Relaxed structures: HfSeTe

Superlattices of HfSeTe and ZrSeTe were built with (001) interfaces. Each has n planes of Hf and then n of Zr, and n was varied. Indices refer to the conventional cell of the ordered crystal (C2/m). Each stands free: its atoms and lattice relaxed, so the two kinds of layer share one in-plane lattice. The two pure crystals are given unstrained, in the same structure.

HfZrSe2Te2 (Cm), 1 + 1 superlattice, relaxed in PBE+D3(BJ):
{"group": "Cm", "cell": {"a": 14.218, "b": 3.803, "c": 6.591, "beta": 116.03}, "sites": [["Hf", "2a", 0.0002, 0, 0.323], ["Se", "2a", 0.1225, 0.5, 0.289], ["Se", "2a", 0.3769, 0.5, 0.8821], ["Te", "2a", 0.1437, 0, 0.7977], ["Te", "2a", 0.357, 0, 0.3663], ["Zr", "2a", 0.4997, 0, 0.8418]]}

ZrSeTe (C2/m), relaxed in PBE+D3(BJ):
{"group": "C2/m", "cell": {"a": 14.193, "b": 3.802, "c": 6.602, "beta": 116.33}, "sites": [["Se", "4i", 0.1256, 0.5, 0.7947], ["Te", "4i", 0.1054, 0, 0.282], ["Zr", "4i", 0.2495, 0, 0.7594]]}
